Al3As3Si3Se2S (P31m)

This crystal was built from AlAsSiS (P3m1) by replacing 66.7% of the S by Se in an ordered pattern.

We optimised the atoms and lattice with plane-wave HSE06+D3 in VASP, keeping the symmetry. For comparison we relaxed it with r2SCAN+D3(BJ) (our DFT code) and the machine-learned potential PET-OMat-S+D3(BJ).

Computing times, on virtual CPUs of a shared AMD EPYC server
Method | k-points | One run
HSE06+D3 (VASP) | 3×3×2 | not given
r2SCAN+D3(BJ) (our DFT code) | 5×5×4 | 57 s on 1 CPU
DD-RSH-CAM (VASP) | 3×3×2 | not given
PET-OMat-S+D3(BJ) | n/a | under 1 s on 1 CPU
One run is the wall time to compute the 12-atom cell from scratch, at fixed geometry with those k-points, plus any analysis of its bands, orbitals and charges, which differs between methods. One run of DD-RSH-CAM (VASP) leaves out the run for its permittivity. Semilocal runs correct the energies, forces and stresses of HSE06+D3 (VASP) for a coarse k-mesh, and a single run's time leaves them out.

The formation energy's elemental references include the S8 molecule. HSE06+D3 (VASP): In tests on layered crystals, this functional mostly had a layer's own lattice within 1%, but put the layers 2 to 3% too far apart. The HSE06+D3 k-mesh is coarse, which can put its gap about 0.05 eV off.

The crystal is trigonal (P31m). Its primitive cell in POSCAR format:
Al3As3Si3Se2S
1.0
0 6.3713 0
-5.5177 -3.1857 0
0 0 8.115
Al Si S Se As
3 3 1 2 3
Direct
0 0.9944 0.9922
0.3277 0.6667 0.9922
0.6723 0.339 0.9922
0 0.0002 0.291
0.3335 0.6667 0.291
0.6665 0.3331 0.291
0 0.6667 0.8734
0.3333 0.3333 0.8519
0.6667 0 0.8519
0.3331 0.9998 0.424
0.6669 0.6667 0.424
0 0.3335 0.424

Property | Method and value
Band gap (eV) | HSE06+D3 gives 1.77, r2SCAN+D3(BJ) gives 1.23
Formation energy (eV/atom) | r2SCAN+D3(BJ) gives −0.507, PET-OMat-S+D3(BJ) gives −0.394
Volume per atom (Å³) | HSE06+D3 gives 23.77, r2SCAN+D3(BJ) gives 23.44, PET-OMat-S+D3(BJ) gives 22.77
Bulk modulus (GPa) | PET-OMat-S+D3(BJ) gives 32
Harmonic-mean electron mass (m_e) | r2SCAN+D3(BJ) gives 0.490
Harmonic-mean hole mass (m_e) | r2SCAN+D3(BJ) gives 0.41

In HSE06+D3 the gap is indirect; the valence edge is mainly As p and Se p.

At 0 K, HSE06+D3 finds no imaginary vibration at the zone centre.